Computed properties of ZrRh2Cu (P4/mmm)

The starting structure is a calculated one from the Alexandria database (agm002371133).

Method
The DFT code relaxed the cell in r2SCAN, with the DFT code's soft PAW datasets, plane waves to 500 eV, Gaussian smearing of 0.1 eV. A copy was also relaxed with the hybrid HSE06.

Computing times, on virtual CPUs of a shared Intel Xeon server
Method | k-points | One run
r2SCAN | 9×9×10 | 52 s on 1 CPU
r2SCAN+SOC | 9×9×10 | 3.4 min on 1 CPU
HSE06 | 7×7×8 | 83 s on 2 CPUs
One run is the wall time to compute the 4-atom cell from scratch, at fixed geometry with those k-points, plus any analysis of its bands, orbitals and charges, which differs between methods.

The plasma energy is the unscreened one, from the bands' slopes on the Fermi surface, which was sampled on a fine grid of its own, and not on the k-mesh. It is not the plasmon's energy, which is shifted by transitions between bands. Among metals that have been measured, Drude fits to optical data mostly come within 10% of such values for simple and noble metals. They are up to about 40% lower for transition metals and their compounds, and lower still for strongly correlated ones. The mean over directions is a root mean square. The resistivity is only the part that phonons cause in a perfect, ordered crystal, by the Boltzmann equation with harmonic phonons and no thermal expansion. In tests, half of 74 compounds measured 1.1 to 2 times r2SCAN's value, or 1.2 to 2.1 times PBEsol's, in part from their defects. A quarter measured more, carbides often several times as much, and a few about a third less than was computed. The mean over directions is the inverse of the mean conductivity, and is near a polycrystal's value. HSE06 tends to make a metal's bands too wide and its moments too large, so a GGA is often nearer to measurement.

Structure
Tetragonal, P4/mmm (No. 123), with a = 4.021 Å, c = 3.651 Å
Cu 1c (1/2, 1/2, 0)
Zr 1a (0, 0, 0)
Rh 2e (0, 1/2, 1/2)

Properties
Method | Formation energy (eV/atom) | Volume per atom (Å³) | Resistivity from phonons at 300 K (mean over directions), in μΩ cm | Drude plasma energy (mean over directions), in eV
r2SCAN | −0.654 | 14.76 | 19.5 | 4.39
HSE06 | −0.770 | 14.68 | n/a | n/a

It has no band gap in r2SCAN, and the states at the Fermi level are mainly Rh d. It has none in HSE06 either.

Stability
At 0 K, r2SCAN finds no imaginary vibration in a supercell of 144 atoms.